Relaxed structures: Fe3Al2Ge

Films of Fe3Al2Ge with (10-10) faces were cut to different thicknesses. Each has the bulk's composition, and bare surfaces. Indices refer to the conventional cell of the ordered crystal (P63/mmc). The in-plane lattice was held at the bulk's, and all atoms relaxed.

Fe3Al2Ge (P63/mmc), spin-polarized, relaxed in PBEsol:
{"group": "P6_3/mmc", "cell": {"a": 4.836, "c": 7.386}, "sites": [["Al", "4f", "1/3", "2/3", 0.5684], ["Fe", "6h", 0.1751, 0.3503, 0.25], ["Ge", "2a", 0, 0, 0]]}

The (10-10) surface of Fe3Al2Ge (P63/mmc), 4.2 Å film, spin-polarized, relaxed in r2SCAN:
12
Lattice="4.8734 0 0 0 7.561 0 0 0 15.9345" pbc="T T F"
Fe 2.437 5.671 6.58
Al 0 4.294 6.687
Al 0 7.048 6.687
Fe 1.163 1.89 7.175
Fe 3.71 1.89 7.175
Ge 2.437 0 7.967
Ge 2.437 3.781 7.967
Fe 1.163 5.671 8.759
Fe 3.71 5.671 8.759
Al 0 0.513 9.248
Al 0 3.267 9.248
Fe 2.437 1.89 9.354

The (10-10) surface of Fe3Al2Ge (P63/mmc), 4.2 Å film, spin-polarized, relaxed in PBEsol:
12
Lattice="4.8361 0 0 0 7.3861 0 0 0 15.9345" pbc="T T F"
Fe 2.418 5.54 6.525
Al 0 4.184 6.672
Al 0 6.895 6.672
Fe 1.131 1.847 7.228
Fe 3.705 1.847 7.228
Ge 2.418 0 7.967
Ge 2.418 3.693 7.967
Fe 1.131 5.54 8.706
Fe 3.705 5.54 8.706
Al 0 0.491 9.263
Al 0 3.202 9.263
Fe 2.418 1.847 9.41

The (10-10) surface of Fe3Al2Ge (P63/mmc), 8.4 Å film, spin-polarized, relaxed in r2SCAN:
24
Lattice="4.8734 0 0 0 7.561 0 0 0 20.123" pbc="T T F"
Fe 2.437 5.671 6.48
Al 0 4.3 6.728
Al 0 7.041 6.728
Fe 1.124 1.89 7.202
Fe 3.75 1.89 7.202
Ge 2.437 0.019 7.816
Ge 2.437 3.762 7.816
Fe 1.207 5.671 8.726
Fe 3.666 5.671 8.726
Fe 2.437 1.89 9.348
Al 0 0.493 9.409
Al 0 3.288 9.409
Al 2.437 4.273 10.714
Al 2.437 7.068 10.714
Fe 0 5.671 10.775
Fe 1.23 1.89 11.397
Fe 3.644 1.89 11.397
Ge 0 3.799 12.307
Ge 0 7.542 12.307
Fe 1.313 5.671 12.921
Fe 3.56 5.671 12.921
Al 2.437 0.52 13.395
Al 2.437 3.261 13.395
Fe 0 1.89 13.643

The (10-10) surface of Fe3Al2Ge (P63/mmc), 8.4 Å film, spin-polarized, relaxed in PBEsol:
24
Lattice="4.8361 0 0 0 7.3861 0 0 0 20.123" pbc="T T F"
Fe 2.418 5.54 6.489
Al 0 4.187 6.745
Al 0 6.892 6.745
Fe 1.077 1.847 7.372
Fe 3.759 1.847 7.372
Ge 2.418 0.017 7.826
Ge 2.418 3.676 7.826
Fe 1.181 5.54 8.722
Fe 3.655 5.54 8.722
Al 0 0.491 9.426
Fe 2.418 1.847 9.423
Al 0 3.202 9.426
Al 2.418 4.184 10.697
Fe 0 5.54 10.7
Al 2.418 6.895 10.697
Fe 1.237 1.847 11.401
Fe 3.599 1.847 11.401
Ge 0 3.71 12.297
Ge 0 7.369 12.297
Fe 1.341 5.54 12.751
Fe 3.495 5.54 12.751
Al 2.418 0.494 13.378
Al 2.418 3.199 13.378
Fe 0 1.847 13.634

The (10-10) surface of Fe3Al2Ge (P63/mmc), 12.6 Å film, spin-polarized, relaxed in r2SCAN:
36
Lattice="4.8734 0 0 0 7.561 0 0 0 24.3115" pbc="T T F"
Fe 2.437 5.671 6.461
Al 0 4.303 6.699
Al 0 7.038 6.699
Fe 1.127 1.89 7.202
Fe 3.746 1.89 7.202
Ge 2.437 0.015 7.801
Ge 2.437 3.766 7.801
Fe 1.205 5.671 8.702
Fe 3.668 5.671 8.702
Fe 2.437 1.89 9.337
Al 0 0.496 9.363
Al 0 3.285 9.363
Al 2.437 4.285 10.73
Fe 0 5.671 10.718
Al 2.437 7.056 10.73
Fe 1.255 1.89 11.406
Fe 3.618 1.89 11.406
Ge 0 0 12.156
Ge 0 3.781 12.156
Fe 1.255 5.671 12.906
Fe 3.618 5.671 12.906
Al 2.437 0.505 13.582
Fe 0 1.89 13.594
Al 2.437 3.276 13.582
Al 0 4.276 14.949
Al 0 7.065 14.949
Fe 2.437 5.671 14.974
Fe 1.205 1.89 15.609
Fe 3.668 1.89 15.609
Ge 2.437 3.795 16.511
Ge 2.437 7.546 16.511
Fe 1.127 5.671 17.11
Fe 3.746 5.671 17.11
Al 0 0.523 17.613
Al 0 3.258 17.613
Fe 2.437 1.89 17.851

The (10-10) surface of Fe3Al2Ge (P63/mmc), 12.6 Å film, spin-polarized, relaxed in PBEsol:
36
Lattice="4.8361 0 0 0 7.3861 0 0 0 24.3115" pbc="T T F"
Fe 2.418 5.54 6.502
Al 0 4.188 6.746
Al 0 6.891 6.746
Fe 1.077 1.847 7.374
Fe 3.759 1.847 7.374
Ge 2.418 0.021 7.831
Ge 2.418 3.672 7.831
Fe 1.185 5.54 8.722
Fe 3.651 5.54 8.722
Al 0 0.492 9.415
Fe 2.418 1.847 9.421
Al 0 3.201 9.415
Fe 0 5.54 10.677
Al 2.418 4.196 10.753
Al 2.418 6.883 10.753
Fe 1.273 1.847 11.422
Fe 3.563 1.847 11.422
Ge 0 0 12.156
Ge 0 3.693 12.156
Fe 1.273 5.54 12.89
Fe 3.563 5.54 12.89
Al 2.418 0.503 13.558
Fe 0 1.847 13.635
Al 2.418 3.19 13.558
Al 0 4.185 14.897
Fe 2.418 5.54 14.891
Al 0 6.894 14.897
Fe 1.185 1.847 15.59
Fe 3.651 1.847 15.59
Ge 2.418 3.714 16.48
Ge 2.418 7.366 16.48
Fe 1.077 5.54 16.937
Fe 3.759 5.54 16.937
Al 0 0.495 17.566
Al 0 3.198 17.566
Fe 2.418 1.847 17.809
